Crystal record: Cd4AsSe2I (Aem2)

Cd4AsSe2I was derived from Cd4AsSe2I (I-42m) by rearranging the As and Se atoms into a pattern of space group Aem2.

Method
HSE06: hybrid DFT (VASP), gave the structure
r2SCAN: meta-GGA DFT (VASP), relaxed for itself
MACE-MPA-0+D3(BJ): machine-learned potential, relaxed for itself

Computing times, on virtual CPUs of a shared Intel Xeon server
Method | k-points | One run
HSE06 (VASP) | 2×2×2 | 7.3 min on 16 CPUs
r2SCAN (VASP) | 4×4×3 | 4.5 min on 4 CPUs
revTPSS (VASP) | 4×4×3 | 13 min on 2 CPUs
B1WC (VASP) | 2×2×2 | 4.7 min on 16 CPUs
MACE-MPA-0+D3(BJ) | n/a | under 1 s on 1 CPU
One run is the wall time to compute the 16-atom cell from scratch, at fixed geometry with those k-points, plus any analysis of its bands, orbitals and charges, which differs between methods. Semilocal runs correct the energies, forces and stresses of HSE06 (VASP) for a coarse k-mesh, and a single run's time leaves them out.

Spin-orbit coupling is left out of the properties listed below, though the crystal holds I. The formation energy's elemental references include the I2 molecule. The HSE06 k-mesh is coarse, which can put its gap about 0.05 eV off.

Properties
Property | HSE06 | r2SCAN | MACE-MPA-0+D3(BJ)
Band gap (eV) | 0.76 | 0.39 | n/a
Formation energy (eV/atom) | −0.572 | −0.583 | −0.435
Volume per atom (Å³) | 31.35 | 31.16 | 31.10
Bulk modulus (GPa) | n/a | n/a | 38
Harmonic-mean electron mass (m_e) | n/a | 0.077 | n/a

In HSE06 the conduction edge is mainly Cd s and Se s. Local-orbital LDA in the program GPAW disagrees on the band gap, giving 0.00 eV. LDA in the program Quantum ESPRESSO disagrees on the band gap, giving 0.00 eV.

Stability
At 0 K, MACE-MPA-0+D3(BJ) finds no imaginary vibration at the zone centre. In HSE06 another ordering, of space group C2, lies 7 meV/atom lower.

Structure
{"space_group": "Aem2 (No. 39)", "abc_angstrom": [8.949, 8.953, 12.521], "angles": [90, 90, 90], "sites": [["Se", "4c", 0.7427, 0.25, 0.2498], ["As", "4a", 0, 0, 0.0064], ["Se", "4b", 0.5, 0, 0.4955], ["Cd", "8d", 0.2357, 0.0283, 0.8907], ["Cd", "4c", 0.032, 0.25, 0.6062], ["Cd", "4c", 0.5226, 0.25, 0.1106], ["I", "4c", 0.2559, 0.25, 0.2502]]}